Crystal record: Mg3Sn2Se5 (R-3m)

Mg3Sn2Se5 was modelled from Mg3Zn2O5 (R-3m; itself made from MgO by substitution) by replacing O by Se, then replacing Zn by Sn.

The geometry is from r2SCAN (our DFT code, 500 eV cutoff) under symmetry constraints. Values from the hybrid HSE06 (our DFT code), PBEsol (our DFT code) and the machine-learned potential MACE-MPA-0 follow a separate relaxation.

Computing times, on virtual CPUs of a shared Intel Xeon server
Method | k-points | One run
r2SCAN (our DFT code) | 10×10×10 | 4.1 min on 2 CPUs
r2SCAN (VASP) | 10×10×10 | not given
PBEsol (our DFT code) | 10×10×10 | 3.3 min on 2 CPUs
r2SCAN+D3(BJ)-ATM (our DFT code) | 10×10×10 | 2.9 min on 2 CPUs
r2SCANh (our DFT code) | 4×4×4 | 56 s on 4 CPUs
HSE06 (our DFT code) | 10×10×10 | 2.3 min on 16 CPUs
MACE-MPA-0 | n/a | under 1 s on 1 CPU
One run is the wall time to compute the 10-atom cell from scratch, at fixed geometry with those k-points, plus any analysis of its bands, orbitals and charges, which differs between methods. Semilocal runs correct the energies, forces and stresses of r2SCANh (our DFT code) for a coarse k-mesh, and a single run's time leaves them out.

Trigonal, R-3m (No. 166, hexagonal axes), with a = 4.025 Å, c = 50.133 Å
Se 6c (0, 0, 0.1057), 3b (0, 0, 1/2), 6c (0, 0, 0.3032)
Mg 6c (0, 0, 0.1976), 3a (0, 0, 0)
Sn 6c (0, 0, 0.4013)

Mg has 6 Se at 2.77 to 2.79 Å; Sn has 6 Se at 3.00 Å.

At 0 K, MACE-MPA-0 finds no imaginary vibration in a supercell of 40 atoms.

Property | r2SCAN | HSE06 | PBEsol | MACE-MPA-0
Band gap (eV) | 0.80 | 0.93 | 0.42 | n/a
Formation energy (eV/atom) | −0.987 | −0.949 | −0.891 | −0.877
Volume per atom (Å³) | 23.44 | 23.36 | 22.95 | 23.90
Bulk modulus (GPa) | n/a | n/a | n/a | 55
Harmonic-mean electron mass (m_e) | 0.265 | 0.250 | 0.249 | n/a
Harmonic-mean hole mass (m_e) | 0.32 | 0.31 | 0.27 | n/a

In r2SCAN the gap is indirect; the valence edge is mainly Se p and Sn s; the conduction edge is mainly Mg s and Sn p.